Relaxed structures: Sn2Ge3Si7

One point defect at a time was put into Sn2Ge3Si7: Si vacancy (site 4 of 7); Ge-on-Si antisite (site 4 of 7); Ge vacancy (site 3 of 3). The perfect cell has 24 atoms. Its lattice was held, and the atoms relaxed.

A neutral Si vacancy (site 4 of 7) in Sn2Ge3Si7 (Pm), 24-atom cell, relaxed in r2SCAN:
23
Lattice="5.6859 -4.0169 0.0054 -5.6859 -4.0169 -0.0054 -0.0114 4.0169 -12.0497" pbc="T T T"
Si -1.351 2.008 -12.029
Si -0.202 -2.008 -10.062
Sn -4.561 -0.255 -10.057
Sn 1.124 0.255 -10.051
Ge 4.288 -2.008 -8.227
Ge -1.537 -2.008 -8.018
Si -2.876 0.005 -8.034
Si 2.81 -0.005 -8.028
Si 1.426 -4.024 -6.134
Ge 0.057 -2.008 -6.059
Si 1.426 0.008 -6.134
Ge 0.006 2.008 -6.094
Sn -2.784 -4.015 -4.006
Sn 2.902 -4.018 -4
Si 4.519 -2.008 -3.954
Si -1.158 -2.008 -3.943
Si 0.058 -6.025 -1.913
Si -4.279 -3.991 -1.892
Si 1.407 -4.043 -1.887
Si 0.106 -2.008 -1.892
Si -1.434 -6.025 -0.037
Ge -2.766 -4.004 -0.01
Ge 2.92 -4.03 -0.005

A neutral Si vacancy (site 4 of 7) in Sn2Ge3Si7 (Pm), 24-atom cell, relaxed in PBEsol:
23
Lattice="5.668 -4.0107 0.0039 -5.668 -4.0107 -0.0039 -0.0082 4.0107 -12.03" pbc="T T T"
Ge -2.74 0.037 -12.005
Ge 2.928 -0.037 -12.002
Si -1.234 2.005 -11.817
Si -0.173 -2.005 -10.053
Sn -4.602 -0.319 -10.072
Sn 1.066 0.319 -10.069
Ge 4.255 -2.005 -8.334
Si -2.884 -0.002 -8.061
Si 2.784 0.002 -8.057
Ge -1.532 -2.005 -8.019
Ge -0.01 2.005 -6.152
Si 1.419 -4.018 -6.145
Si 1.419 0.008 -6.145
Ge 0.049 -2.005 -6.039
Sn -2.78 -4.004 -3.999
Sn 2.888 -4.017 -3.995
Si 4.507 -2.005 -3.978
Si -1.14 -2.005 -3.893
Si 0.056 -6.016 -1.919
Si -4.252 -3.979 -1.862
Si 1.416 -4.042 -1.858
Si 0.114 -2.005 -1.82
Si -1.434 -6.016 -0.033

A neutral Ge-on-Si antisite (site 4 of 7) in Sn2Ge3Si7 (Pm), 24-atom cell, relaxed in r2SCAN:
24
Lattice="5.6859 -4.0169 0.0054 -5.6859 -4.0169 -0.0054 -0.0114 4.0169 -12.0497" pbc="T T T"
Si -0.231 -2.008 -10.08
Ge -0.225 2.008 -10.082
Sn -4.317 0.025 -10.043
Sn 1.369 -0.025 -10.038
Ge -1.496 -2.008 -8.004
Ge 4.177 -2.008 -7.96
Si -2.851 -0.001 -7.936
Si 2.835 0.001 -7.93
Si 1.405 -4.019 -6.099
Ge 0.054 -2.008 -6.053
Si 1.405 0.002 -6.099
Ge -5.633 -2.008 -6.035
Sn -2.793 -4.017 -4.004
Sn 2.892 -4.017 -3.999
Si -1.214 -2.008 -3.982
Si 4.471 -2.008 -3.954
Si 0.047 -2.008 -1.967
Si 0.05 -6.025 -1.945
Si -4.333 -4.019 -1.938
Si 1.353 -4.015 -1.933
Si -1.431 -6.025 -0.072
Ge -2.789 -4.018 -0.123
Ge 2.897 -4.016 -0.118
Si -1.444 -2.008 -0.109

A neutral Ge-on-Si antisite (site 4 of 7) in Sn2Ge3Si7 (Pm), 24-atom cell, relaxed in PBEsol:
24
Lattice="5.668 -4.0107 0.0039 -5.668 -4.0107 -0.0039 -0.0082 4.0107 -12.03" pbc="T T T"
Si -0.229 -2.005 -10.064
Ge -0.223 2.005 -10.066
Sn -4.299 0.026 -10.028
Sn 1.369 -0.026 -10.024
Ge -1.49 -2.005 -7.991
Ge 4.165 -2.005 -7.946
Si -2.84 -0.001 -7.922
Si 2.828 0.001 -7.918
Si 1.401 -4.013 -6.088
Si 1.401 0.002 -6.088
Ge -5.614 -2.005 -6.021
Ge 0.056 -2.005 -6.043
Sn -2.784 -4.011 -3.995
Sn 2.884 -4.01 -3.991
Si -1.209 -2.005 -3.974
Si 4.459 -2.005 -3.944
Si 0.049 -2.005 -1.964
Si 0.052 -6.016 -1.939
Si -4.323 -4.013 -1.936
Si 1.345 -4.009 -1.932
Si -1.424 -6.016 -0.073
Ge -2.777 -4.012 -0.125
Ge 2.891 -4.01 -0.121
Si -1.438 -2.005 -0.113

A neutral Ge vacancy (site 3 of 3) in Sn2Ge3Si7 (Pm), 24-atom cell, relaxed in r2SCAN:
23
Lattice="5.6859 -4.0169 0.0054 -5.6859 -4.0169 -0.0054 -0.0114 4.0169 -12.0497" pbc="T T T"
Si -1.551 -2.015 -11.911
Si -1.551 2.015 -11.911
Sn -3.315 0 -11.118
Si -0.08 -2.308 -10.089
Si -0.08 2.308 -10.089
Sn 1.221 0 -9.985
Si -2.781 0 -8.294
Ge -1.457 -2.073 -8.06
Ge 4.229 -1.944 -8.055
Si 2.781 0 -7.875
Si 1.44 -4.017 -6.328
Ge 0.009 -6 -6.021
Ge 0.009 -2.034 -6.021
Si 1.369 0 -5.978
Sn 2.814 -4.017 -4.064
Si -1.266 -2.033 -3.909
Si 4.42 -1.984 -3.904
Sn -2.938 -4.017 -3.734
Si 1.28 -4.017 -1.901
Si -0.112 -5.985 -1.811
Si -0.112 -2.048 -1.811
Si -4.507 -4.017 -1.564
Ge 2.826 -4.017 -0.047

A neutral Ge vacancy (site 3 of 3) in Sn2Ge3Si7 (Pm), 24-atom cell, relaxed in PBEsol:
23
Lattice="5.668 -4.0107 0.0039 -5.668 -4.0107 -0.0039 -0.0082 4.0107 -12.03" pbc="T T T"
Si -1.526 -2.027 -11.876
Si -1.526 2.027 -11.876
Sn -3.236 0 -11.115
Si -0.05 -2.387 -10.057
Si -0.05 2.387 -10.057
Sn 1.175 0 -9.972
Si -2.784 0 -8.313
Ge -1.463 -2.073 -8.057
Ge 4.205 -1.938 -8.053
Si 2.753 0 -7.869
Si 1.43 -4.011 -6.342
Ge 0 -5.99 -6.013
Ge 0 -2.031 -6.013
Si 1.36 0 -5.961
Sn 2.798 -4.011 -4.074
Si -1.261 -2.027 -3.897
Si 4.407 -1.984 -3.893
Sn -2.931 -4.011 -3.714
Si 1.272 -4.011 -1.908
Si -0.108 -5.981 -1.801
Si -0.108 -2.04 -1.801
Si -4.483 -4.011 -1.541
Ge 2.806 -4.011 -0.047
